Crystal record: Fe3Pd3Mn2 (Pmmm)

Fe3Pd3Mn2 was built from Fe3Pd3Ni2 (Pmmm) by replacing Ni by Mn.

How was it computed?
VASP relaxed the cell in PBEsol, with PBE PAW potentials (Mn_pv, Fe, Pd), a 500 eV cutoff, Gaussian smearing of 0.1 eV. That geometry also served for TPSS (VASP).

Computing times, on virtual CPUs of a shared Intel Xeon server
Method | k-points | One run
PBEsol (VASP) | 11×11×5 | not given
TPSS (VASP) | 11×11×5 | not given
PBEsol+DMFT (w2dynamics) | 10×10×4 | 18 min on 16 CPUs
One run is the wall time to compute the 8-atom cell from scratch, at fixed geometry with those k-points, plus any analysis of its bands, orbitals and charges, which differs between methods. DMFT's k-points and times are for primitive cells, which can have fewer atoms, and one run covers its bands and all the iterations of its loop.

The formation energy's elemental references include antiferromagnetic fcc Mn. The anisotropy is the energy with the spins across an axis, as a mean over such directions, less that with them along it. Here that axis is the orthorhombic axis of 7.86 Å. It is the spin-orbit part alone, with no dipolar or shape energy, for a perfectly ordered crystal at 0 K, from the magnetic force theorem on a finer k-mesh than the one listed (in the first method, 18×17×8). In tests on 17 metals, PBEsol gave the measured sign for 16, but came within a factor of two for only 10. Bulk Fe3Pd3Mn2 was computed with parallel spins. At its relaxed geometry under PBEsol, one antiparallel start ends about 50 meV per magnetic atom lower, so the moment, gap and stability given are not the ground state's.

Where are the atoms?
{"space_group": "Pmmm (No. 47)", "abc_angstrom": [3.588, 3.763, 7.856], "angles": [90, 90, 90], "sites": [["Fe", "1a", 0, 0, 0], ["Fe", "1c", 0, 0, 0.5], ["Fe", "1f", 0.5, 0.5, 0], ["Mn", "2r", 0, 0.5, 0.2487], ["Pd", "1h", 0.5, 0.5, 0.5], ["Pd", "2s", 0.5, 0, 0.2459]]}

What is known of its stability?
In PBEsol it is unstable against its elements.

What does the calculation predict?
Property | Method and value
Formation energy (eV/atom) | PBEsol gives 0.085
Spin moment per atom (μB) | PBEsol gives 2.04, TPSS gives 2.08
Volume per atom (Å³) | PBEsol gives 13.26
Magnetocrystalline anisotropy (positive for an easy axis), in meV/atom | PBEsol gives −0.034

It has no band gap in PBEsol, and the states at the Fermi level are mainly Fe d and Mn d. The machine-learned potential SevenNet-0 has no result, as it relaxes the crystal to another structure. Dynamical mean-field theory (PBEsol+DMFT in w2dynamics; U = 6.6 eV and J = 0.82 eV on Fe d; U = 6 eV and J = 0.76 eV on Mn d; U = 5.1 eV and J = 0.7 eV on Pd d) describes the paramagnet at 600 K. Such results depend on U and J. The paramagnet is a bad metal, in which d electrons of Mn scatter too strongly to form quasiparticles, so it has no mass enhancement. It has unscreened d moments of up to 3.7 μB.